Crystal record: AuIn2Sn2Sb (P2/c)

This crystal was derived from AuIn4Sb (R-3m; itself made from AuIn2 by substitution) by making a 2 + 2 superlattice of In and Sn (11-20) planes (on the ordered crystal's own axes).

Structure relaxed by r2SCAN in our DFT code. Relaxed separately: PBEsol (our DFT code) and the machine-learned potential PET-OMat-S.

Computing times, on virtual CPUs of a shared AMD EPYC server
Method | k-points | One run
r2SCAN (our DFT code) | 5×4×4 | 2.5 min on 4 CPUs
r2SCAN (VASP) | 5×4×4 | not given
PBEsol (our DFT code) | 5×4×4 | 2.5 min on 2 CPUs
r2SCAN+D3(BJ)-ATM (our DFT code) | 5×4×4 | 74 s on 4 CPUs
HSE06 (our DFT code) | 5×4×4 | 2.5 min on 16 CPUs
PET-OMat-S | n/a | under 1 s on 1 CPU
One run is the wall time to compute the 24-atom cell from scratch, at fixed geometry with those k-points, plus any analysis of its bands, orbitals and charges, which differs between methods.

A machine-learned potential finds that this structure, once disturbed, distorts and gains at least 14 meV per atom. The density of states is a broadened average over interpolated bands, and can be 20% or more from the value at the Fermi level itself.

The crystal is monoclinic, P2/c (No. 13), with a = 9.661 Å, b = 9.081 Å, c = 7.868 Å, β = 105.5°. Its sites are Sn 4g (0.321, 0.373, 0.353), 4g (0.120, 0.628, 0.120); In 4g (0.319, 0.124, 0.862), 4g (0.115, 0.125, 0.123); Sb 2f (1/2, 0.628, 1/4), 2f (1/2, 0.118, 1/4); Au 2e (0, 0.379, 1/4), 2e (0, 0.124, 3/4).

Method | Formation energy (eV/atom) | Volume per atom (Å³) | Density of states within 0.4 eV of E_F (states/eV per atom)
r2SCAN | −0.016 | 27.72 | 0.41
PBEsol | −0.047 | 27.12 | 0.43
PET-OMat-S | −0.049 | 29.21 | n/a

It has no band gap in r2SCAN. It has none in HSE06 either.

At 0 K, PET-OMat-S finds it unstable, with imaginary vibration at the zone centre (down to 40i cm⁻¹).